PbFe2S4 (I4/m)

This crystal was built from BaFe2S4 (I4/m) by replacing Ba by Pb.

Our DFT code relaxed the cell in HSE06, with our DFT code's soft PAW datasets, plane waves to 420 eV, Gaussian smearing of 0.02 eV, and energies, forces and stresses corrected to twice the k-points along each axis by r2SCAN's change. That geometry also served for G0W0@r2SCAN (VASP).

Computing times, on virtual CPUs of a shared AMD EPYC server
Method | k-points | One run
HSE06 (our DFT code) | 4×4×4 | 89 s on 2 CPUs
r2SCAN (our DFT code) | 6×6×6 | 93 s on 1 CPU
TASK (GPAW) | 6×6×6 | not given
MS-PBEl (VASP) | 6×6×6 | not given
HSE03 (our DFT code) | 3×3×3 | 97 s on 1 CPU
G0W0@r2SCAN (VASP) | 4×4×4 | not given
evGW0@r2SCAN (VASP) | 2×2×2 | not given
One run is the wall time to compute the 7-atom cell from scratch, at fixed geometry with those k-points, plus any analysis of its bands, orbitals and charges, which differs between methods. Semilocal runs correct the energies, forces and stresses of HSE06 (our DFT code) and HSE03 (our DFT code) for a coarse k-mesh, and a single run's time leaves them out.

A machine-learned potential finds that this structure, once disturbed, distorts and gains at least 34 meV per atom. The G0W0@r2SCAN gap is rough, as its basis and k-mesh aren't fully converged. Spin-orbit coupling is left out of the properties listed below, though the crystal holds Pb. The formation energy's elemental references include the S8 molecule. Bulk PbFe2S4 was computed with one antiparallel order, which can lower its symmetry. At its relaxed geometry under PBEsol, the parallel order ends about 85 meV per magnetic atom higher, and no other order was tried. That test may not hold for HSE06, which finds much larger moments.

The crystal is tetragonal, I4/m (No. 87), with a = 7.631 Å, c = 5.738 Å. Its sites are S 8h (0.171, 0.348, 0); Fe 4d (0, 1/2, 1/4); Pb 2a (0, 0, 0).

At 0 K, HSE06 finds it unstable, with imaginary vibration at the zone centre (down to 61i cm⁻¹).

Method | Band gap (eV) | Formation energy (eV/atom) | Volume per atom (Å³)
HSE06 | 1.72 | −0.538 | 23.87
G0W0@r2SCAN | 1.30 | n/a | n/a

The self-consistent evGW0@r2SCAN in the program VASP gives a band gap of 1.38 eV. PBEsol in our DFT code disagrees on the band gap, giving 0.00 eV. Local-orbital PBEsol in the program SIESTA disagrees on the band gap, giving 0.25 eV. PBEsol+DMFT in the program w2dynamics has no result, as it moved more charge than its fixed density allows.